Relaxed structures: Fe

Films of Fe with (111) faces were cut to different thicknesses. Each has the bulk's composition, and bare surfaces. The in-plane lattice was held at the bulk's, and all atoms relaxed.

The (111) surface of Fe (Im-3m), 4.0 Å film, spin-polarized, relaxed in PBEsol (GPAW):
5
Lattice="3.9635 0 0 -1.9817 3.4325 0 0 0 16.2198" pbc="T T F"
Fe 1.982 1.144 6.579
Fe 0 2.288 7.365
Fe 0 0 8.11
Fe 1.982 1.144 8.855
Fe 0 2.288 9.64

The (111) surface of Fe (Im-3m), 5.6 Å film, spin-polarized, relaxed in PBEsol (GPAW):
7
Lattice="3.9635 0 0 -1.9817 3.4325 0 0 0 17.8297" pbc="T T F"
Fe 1.982 1.144 6.582
Fe 0 2.288 7.371
Fe 0 0 8.021
Fe 1.982 1.144 8.915
Fe 0 2.288 9.809
Fe 0 0 10.459
Fe 1.982 1.144 11.248

The (111) surface of Fe (Im-3m), 7.2 Å film, spin-polarized, relaxed in PBEsol (GPAW):
9
Lattice="3.9635 0 0 -1.9817 3.4325 0 0 0 19.4396" pbc="T T F"
Fe 1.982 1.144 6.602
Fe 0 2.288 7.354
Fe 0 0 8.007
Fe 1.982 1.144 8.926
Fe 0 2.288 9.72
Fe 0 0 10.513
Fe 1.982 1.144 11.433
Fe 0 2.288 12.086
Fe 0 0 12.837

The (111) surface of Fe (Im-3m), 8.9 Å film, spin-polarized, relaxed in PBEsol (GPAW):
11
Lattice="3.9635 0 0 -1.9817 3.4325 0 0 0 21.0495" pbc="T T F"
Fe 1.982 1.144 6.595
Fe 0 2.288 7.354
Fe 0 0 8.021
Fe 1.982 1.144 8.912
Fe 0 2.288 9.721
Fe 0 0 10.525
Fe 1.982 1.144 11.329
Fe 0 2.288 12.137
Fe 0 0 13.029
Fe 1.982 1.144 13.696
Fe 0 2.288 14.455
